Relaxed structures: BaSrAg2Te2F2

In BaSrAg2Te2F2, one F atom in 8 was replaced by H, S or Cl. All runs used one cell of 32 atoms, in which the atoms and the lattice relaxed.

BaSrAg2Te2F2 (P4mm), relaxed in PBEsol:
{"group": "P4mm", "cell": {"a": 4.39, "c": 9.48}, "sites": [["Ag", "2c", 0, 0.5, 0.9999], ["Ba", "1a", 0, 0, 0.6397], ["F", "2c", 0, 0.5, 0.4845], ["Sr", "1b", 0.5, 0.5, 0.3537], ["Te", "1a", 0, 0, 0.1908], ["Te", "1b", 0.5, 0.5, 0.8081]]}

BaSrAg2Te2F2 (P4mm), relaxed in r2SCAN+D4+SOC:
{"group": "P4mm", "cell": {"a": 4.421, "c": 9.665}, "sites": [["Ag", "2c", 0, 0.5, 0.0003], ["Ba", "1b", 0.5, 0.5, 0.6373], ["F", "2c", 0, 0.5, 0.4842], ["Sr", "1a", 0, 0, 0.3558], ["Te", "1a", 0, 0, 0.8072], ["Te", "1b", 0.5, 0.5, 0.1919]]}

H substituting for F in BaSrAg2Te2F2 (P4mm), 1 in 8, relaxed in r2SCAN:
32
Lattice="0 8.8921 0 -8.8845 0 0 4.4422 4.446 9.6818" pbc="T T T"
Ag -2.221 0 0
Ag -6.663 8.892 0.012
Te -6.663 2.223 1.87
Te -2.221 2.225 1.858
Te -6.663 6.669 1.87
Te -2.221 6.667 1.858
Ba -4.441 4.446 3.515
Ba -0.001 4.446 3.515
Ba -4.434 8.892 3.516
Ba -0.008 8.892 3.516
F -2.221 4.446 4.993
F 2.221 4.446 4.992
F -4.441 6.665 4.993
F -0.001 6.665 4.993
F -2.221 8.892 4.995
H 2.221 8.892 4.985
F -4.441 11.119 4.993
F -0.001 11.119 4.993
Sr 2.221 6.648 6.241
Sr -2.221 6.668 6.229
Sr -2.221 11.116 6.229
Sr 2.221 11.136 6.241
Te -4.437 4.446 7.837
Te -0.005 4.446 7.837
Te -4.449 8.892 7.816
Te 0.007 8.892 7.816
Ag -4.437 6.678 9.679
Ag -0.005 6.678 9.679
Ag -2.221 8.892 9.674
Ag 2.221 8.892 9.675
Ag -4.437 11.106 9.679
Ag -0.005 11.106 9.679

H substituting for F in BaSrAg2Te2F2 (P4mm), 1 in 8, relaxed in PBEsol:
32
Lattice="0 8.7997 0 -8.7948 0 0 4.3974 4.3999 9.4164" pbc="T T T"
Ag -2.199 0 0.002
Ag -6.596 8.8 0.01
Te -6.596 2.198 1.821
Te -2.199 2.202 1.806
Te -6.596 6.602 1.821
Te -2.199 6.597 1.806
Ba -4.397 4.4 3.392
Ba -0.001 4.4 3.392
Ba -4.389 8.8 3.393
Ba -0.009 8.8 3.393
F -2.199 4.4 4.855
F 2.199 4.4 4.853
F -4.398 6.599 4.855
F 0 6.599 4.855
F -2.199 8.8 4.859
H 2.199 8.8 4.854
F -4.398 11.001 4.855
F 0 11.001 4.855
Sr -2.199 6.599 6.085
Sr 2.199 6.582 6.095
Sr -2.199 11.001 6.085
Sr 2.199 11.017 6.095
Te -4.394 4.4 7.623
Te -0.004 4.4 7.623
Te -4.404 8.8 7.599
Te 0.007 8.8 7.599
Ag -4.392 6.609 9.414
Ag -0.006 6.609 9.414
Ag -2.199 8.8 9.411
Ag 2.199 8.8 9.409
Ag -4.392 10.99 9.414
Ag -0.006 10.99 9.414

S substituting for F in BaSrAg2Te2F2 (P4mm), 1 in 8, relaxed in r2SCAN:
32
Lattice="0 8.9685 0 -8.9106 0 0 4.4553 4.4843 9.9555" pbc="T T T"
Ag -8.864 2.266 0.007
Ag -4.502 2.266 0.007
Ag -8.864 6.702 0.007
Ag -4.502 6.702 0.007
Ag -6.683 4.484 0.076
Ag -6.683 8.969 0.097
Te -2.228 2.283 1.786
Te -2.228 6.685 1.786
Te -6.683 2.246 1.888
Te -6.683 6.722 1.888
Ba -4.433 4.484 3.604
Ba -0.022 4.484 3.604
Ba -4.35 8.969 3.57
Ba -0.105 8.969 3.57
F -4.337 2.356 5.115
F -0.118 2.356 5.115
F -2.228 4.484 5.107
F 2.228 4.484 5.093
F -4.337 6.612 5.115
F -0.118 6.612 5.115
F -2.228 8.969 5.157
S 2.228 8.969 5.224
Sr -2.228 6.694 6.355
Sr -2.228 11.243 6.355
Sr 2.228 6.534 6.476
Sr 2.228 11.403 6.476
Te -4.415 4.484 8.141
Te -0.04 4.484 8.141
Te -4.368 8.969 8.142
Te -0.088 8.969 8.142
Ag 2.228 8.969 9.801
Ag 2.228 4.484 9.952

S substituting for F in BaSrAg2Te2F2 (P4mm), 1 in 8, relaxed in PBEsol:
32
Lattice="0 8.8692 0 -8.8095 0 0 4.4047 4.4346 9.6881" pbc="T T T"
Ag -8.757 2.253 0.006
Ag -4.457 2.253 0.006
Ag -8.757 6.617 0.006
Ag -4.457 6.617 0.006
Ag -6.607 4.435 0.069
Ag -6.607 8.869 0.114
Te -2.202 2.259 1.729
Te -2.202 6.61 1.729
Te -6.607 2.222 1.855
Te -6.607 6.647 1.855
Ba -4.302 8.869 3.442
Ba -0.103 8.869 3.442
Ba -4.384 4.435 3.482
Ba -0.021 4.435 3.482
F -4.293 2.327 4.975
F -0.112 2.327 4.975
F -2.202 4.435 4.969
F 2.202 4.435 4.961
F -4.293 6.542 4.975
F -0.112 6.542 4.975
F -2.202 8.869 5.008
S 2.202 8.869 5.089
Sr -2.202 6.623 6.207
Sr -2.202 11.116 6.207
Sr 2.202 6.461 6.341
Sr 2.202 11.277 6.341
Te -4.354 4.435 7.936
Te -0.051 4.435 7.936
Te -4.328 8.869 7.897
Te -0.077 8.869 7.897
Ag 2.202 8.869 9.544
Ag 2.202 4.435 9.679

Cl substituting for F in BaSrAg2Te2F2 (P4mm), 1 in 8, relaxed in r2SCAN:
32
Lattice="0 8.9395 0 -8.9469 0 0 4.4735 4.4698 9.8386" pbc="T T T"
Ag -8.884 2.287 0.004
Ag -4.536 2.287 0.004
Ag -6.71 4.47 0.029
Ag -8.884 6.653 0.004
Ag -4.536 6.653 0.004
Ag -6.71 8.94 0.104
Te -2.237 2.292 1.795
Te -2.237 6.647 1.795
Te -6.71 2.244 1.915
Te -6.71 6.695 1.915
Ba -4.33 8.94 3.4
Ba -0.144 8.94 3.4
Ba -4.47 4.47 3.602
Ba -0.003 4.47 3.602
F -2.237 8.94 5.007
F -2.237 4.47 5.07
F 2.237 4.47 5.132
F -4.416 6.667 5.062
F -0.058 6.667 5.062
Cl 2.237 8.94 5.106
F -4.416 11.212 5.062
F -0.058 11.212 5.062
Sr -2.237 6.716 6.282
Sr -2.237 11.163 6.282
Sr 2.237 6.515 6.515
Sr 2.237 11.364 6.515
Te -4.427 4.47 8.034
Te -0.047 4.47 8.034
Te -4.424 8.94 7.968
Te -0.05 8.94 7.968
Ag 2.237 8.94 9.696
Ag 2.237 4.47 9.834

Cl substituting for F in BaSrAg2Te2F2 (P4mm), 1 in 8, relaxed in PBEsol:
32
Lattice="0 8.8399 0 -8.8498 0 0 4.4249 4.4199 9.5836" pbc="T T T"
Ag -8.788 2.26 0.006
Ag -4.486 2.26 0.006
Ag -6.637 4.42 0.031
Ag -8.788 6.58 0.006
Ag -4.486 6.58 0.006
Ag -6.637 8.84 0.113
Te -2.212 2.27 1.738
Te -2.212 6.569 1.738
Te -6.637 2.222 1.873
Te -6.637 6.618 1.873
Ba -4.286 8.84 3.28
Ba -0.139 8.84 3.28
Ba -4.423 4.42 3.485
Ba -0.002 4.42 3.485
F -2.212 4.42 4.937
F -4.37 6.594 4.929
F -0.055 6.594 4.929
F -2.212 8.84 4.868
F -4.37 11.086 4.929
F -0.055 11.086 4.929
F 2.212 4.42 5.006
Cl 2.212 8.84 4.973
Sr -2.212 6.642 6.14
Sr -2.212 11.038 6.14
Sr 2.212 6.447 6.383
Sr 2.212 11.233 6.383
Te -4.369 4.42 7.835
Te -0.056 4.42 7.835
Te -4.375 8.84 7.753
Te -0.05 8.84 7.753
Ag 2.212 8.84 9.44
Ag 2.212 4.42 9.575

Cl substituting for F in BaSrAg2Te2F2 (P4mm), 1 in 8, relaxed in r2SCAN+D4+SOC:
32
Lattice="0 8.9054 0 -8.9121 0 0 4.4561 4.4527 9.7782" pbc="T T T"
Ag -8.849 2.277 0.002
Ag -4.519 2.277 0.002
Ag -6.684 4.453 0.028
Ag -8.849 6.628 0.002
Ag -4.519 6.628 0.002
Ag -6.684 8.905 0.104
Te -2.228 2.285 1.788
Te -2.228 6.62 1.788
Te -6.684 2.236 1.912
Te -6.684 6.669 1.912
Ba -4.312 8.905 3.376
Ba -0.144 8.905 3.376
Ba -4.454 4.453 3.576
Ba -0.002 4.453 3.576
F -2.228 4.453 5.041
F -4.403 6.645 5.033
F -0.053 6.645 5.033
F -2.228 8.905 4.98
F -4.403 11.166 5.033
F -0.053 11.166 5.033
F 2.228 4.453 5.101
Cl 2.228 8.905 5.073
Sr -2.228 6.69 6.252
Sr -2.228 11.121 6.252
Sr 2.228 6.493 6.481
Sr 2.228 11.318 6.481
Te -4.407 8.905 7.908
Te -0.05 8.905 7.908
Te -4.406 4.453 7.976
Te -0.05 4.453 7.976
Ag 2.228 8.905 9.634
Ag 2.228 4.453 9.771
